Relaxed structures: Pb3CdSn2Te6

One point defect at a time was put into Pb3CdSn2Te6: Te vacancy (next to 3 Pb and 3 Sn); O interstitial. The perfect cell has 24 atoms. Its lattice was held, and the atoms relaxed.

Pb3CdSn2Te6 (Pm), relaxed in PBEsol:
{"group": "Pm", "cell": {"a": 6.34, "b": 6.337, "c": 9.972, "beta": 108.53}, "sites": [["Cd", "1b", 0.6686, 0.5, 0.3371], ["Pb", "1a", 0.4993, 0, 0.9994], ["Pb", "1a", 0.8331, 0, 0.6653], ["Pb", "1b", 0.3351, 0.5, 0.6695], ["Sn", "1a", 0.1658, 0, 0.3316], ["Sn", "1b", 0.0018, 0.5, 0.0042], ["Te", "1a", 0.0008, 0, 0.0022], ["Te", "1a", 0.3304, 0, 0.6601], ["Te", "1a", 0.6659, 0, 0.3318], ["Te", "1b", 0.1644, 0.5, 0.3288], ["Te", "1b", 0.5074, 0.5, 0.0155], ["Te", "1b", 0.8275, 0.5, 0.6544]]}

A neutral Te vacancy (next to 3 Pb and 3 Sn) in Pb3CdSn2Te6 (Pm), 24-atom cell, relaxed in PBEsol:
23
Lattice="-6.3369 6.3396 0 6.3369 6.3396 0 0 -3.1698 -9.455" pbc="T T T"
Pb 0 0.085 -9.408
Pb 0 9.464 -6.514
Pb 0 3.139 -6.265
Pb -3.165 6.294 -6.326
Te 0 6.304 -6.348
Pb 3.165 6.294 -6.326
Te -3.173 3.11 -6.18
Te 3.173 3.11 -6.18
Te 0 -0.052 -6.085
Cd -3.175 3.258 -3.176
Cd 3.175 3.258 -3.176
Sn 0 6.367 -3.196
Te 0 9.439 -3.248
Te 0 3.093 -3.079
Te -3.162 6.304 -3.086
Te 3.162 6.304 -3.086
Sn 0 0.004 -3.003
Te -3.134 9.404 -0.122
Te 3.134 9.404 -0.122
Pb 0 10.074 -0.092
Sn -3.154 6.296 -0.019
Sn 3.154 6.296 -0.019
Te 0 6.373 -0.023

A neutral Te vacancy (next to 3 Pb and 3 Sn) in Pb3CdSn2Te6 (Pm), 24-atom cell, relaxed in r2SCAN:
23
Lattice="-6.4264 6.4346 0 6.4264 6.4346 0 0 -3.2173 -9.5892" pbc="T T T"
Pb 0 0.016 -9.578
Pb 0 9.607 -6.451
Pb 0 3.191 -6.365
Pb -3.208 6.396 -6.446
Te 0 6.374 -6.444
Pb 3.208 6.396 -6.446
Te 0 -0.069 -6.162
Te -3.215 3.134 -6.215
Te 3.215 3.134 -6.215
Cd -3.221 3.39 -3.236
Cd 3.221 3.39 -3.236
Sn 0 6.521 -3.241
Te 0 9.515 -3.226
Sn 0 0.076 -3.083
Te 0 3.072 -3.118
Te -3.204 6.382 -3.13
Te 3.204 6.382 -3.13
Sn -3.167 6.468 -0.1
Sn 3.167 6.468 -0.1
Te -3.155 9.482 -0.139
Te 3.155 9.482 -0.139
Pb 0 10.31 -0.058
Te 0 6.356 -0.027

A neutral O interstitial in Pb3CdSn2Te6 (Pm), 24-atom cell, relaxed in PBEsol:
25
Lattice="-6.3369 6.3396 0 6.3369 6.3396 0 0 -3.1698 -9.455" pbc="T T T"
Pb -0.287 6.214 -9.265
Sn -2.882 3.622 -9.172
O -1.74 4.881 -7.91
Pb -0.334 3.467 -6.457
Te 3.001 3.131 -6.251
Pb -3.018 6.157 -6.332
Pb 3.266 6.264 -6.336
Pb -0.17 9.694 -6.256
Te 0.039 0.138 -6.207
Te -3.413 3.045 -6.007
Te 0.123 6.537 -6.037
Cd 3.437 2.767 -3.45
Te -0.129 3.143 -3.176
Sn 0.123 -0.112 -3.118
Cd -3.081 3.013 -3.073
Te -3.098 6.181 -3.098
Sn 0.123 6.167 -3.094
Te 3.225 6.401 -3.081
Te 0.036 9.496 -3.104
Te 2.998 3.304 -0.701
Te 0.197 6.255 -0.119
Sn 3.326 6.487 -0.078
Te 3.073 9.508 -0.066
Pb -0.102 3.111 -0.035
Te -6.302 6.319 -0.014

A neutral O interstitial in Pb3CdSn2Te6 (Pm), 24-atom cell, relaxed in r2SCAN:
25
Lattice="-6.4264 6.4346 0 6.4264 6.4346 0 0 -3.2173 -9.5892" pbc="T T T"
Pb -0.312 6.323 -9.388
Sn -2.883 3.759 -9.261
O -1.737 4.99 -8.012
Pb -0.354 3.554 -6.577
Pb -3.074 6.252 -6.416
Pb 3.294 6.356 -6.436
Pb -0.159 9.839 -6.35
Te -0.004 0.112 -6.293
Te 3.079 3.192 -6.244
Te -3.437 3.092 -6.12
Te 0.081 6.626 -6.029
Cd 3.582 2.739 -3.474
Sn 0.216 -0.152 -3.189
Te -0.191 3.186 -3.221
Te -3.206 6.248 -3.191
Cd -3.173 3.086 -3.136
Sn 0.285 6.1 -3.132
Te 3.238 6.542 -3.107
Te 0.082 9.716 -3.147
Te 3.054 3.333 -0.744
Te 0.118 6.374 -0.181
Pb -0.112 3.156 -0.05
Sn 3.354 6.601 -0.109
Te 6.37 6.439 -0.038
Te 3.131 9.601 -0.045
